Relaxed structures: Pb2OFCl

Biaxial strain was applied to Pb2OFCl in the (001) plane. Positive strain is tensile. The atoms and the rest of the lattice relaxed, so that the only stress is the imposed one.

Pb2OFCl (Cmme), relaxed in PBE (Quantum ESPRESSO):
{"group": "Cmme", "cell": {"a": 5.835, "b": 12.84, "c": 5.882}, "sites": [["Cl", "4g", 0, 0.25, 0.7937], ["F", "4b", 0.25, 0, 0.5], ["O", "4a", 0.25, 0, 0], ["Pb", "8m", 0, 0.1015, 0.2187]]}

Pb2OFCl (Cmme), +0.8% biaxial strain in the (001) plane, relaxed in PBE (Quantum ESPRESSO):
{"group": "Cmme", "cell": {"a": 5.881, "b": 12.943, "c": 5.86}, "sites": [["Cl", "4g", 0, 0.25, 0.7951], ["F", "4b", 0.25, 0, 0.5], ["O", "4a", 0.25, 0, 0], ["Pb", "8m", 0, 0.1007, 0.2183]]}

Pb2OFCl (Cmme), +1.6% biaxial strain in the (001) plane, relaxed in PBE (Quantum ESPRESSO):
{"group": "Cmme", "cell": {"a": 5.928, "b": 13.046, "c": 5.839}, "sites": [["Cl", "4g", 0, 0.25, 0.2032], ["F", "4b", 0.25, 0, 0.5], ["O", "4a", 0.25, 0, 0], ["Pb", "8m", 0, 0.0999, 0.782]]}

Pb2OFCl (Cmme), +2.4% biaxial strain in the (001) plane, relaxed in PBE (Quantum ESPRESSO):
{"group": "Cmme", "cell": {"a": 5.975, "b": 13.149, "c": 5.82}, "sites": [["Cl", "4g", 0, 0.25, 0.7987], ["F", "4b", 0.25, 0, 0.5], ["O", "4a", 0.25, 0, 0], ["Pb", "8m", 0, 0.0991, 0.2176]]}

Pb2OFCl (Cmme), +2.4% biaxial strain in the (001) plane, other dimensions held, relaxed in PBE (Quantum ESPRESSO):
{"group": "Cmme", "cell": {"a": 5.975, "b": 13.149, "c": 5.882}, "sites": [["Cl", "4g", 0, 0.25, 0.8031], ["F", "4b", 0.25, 0, 0.5], ["O", "4a", 0.25, 0, 0], ["Pb", "8m", 0, 0.0986, 0.2171]]}
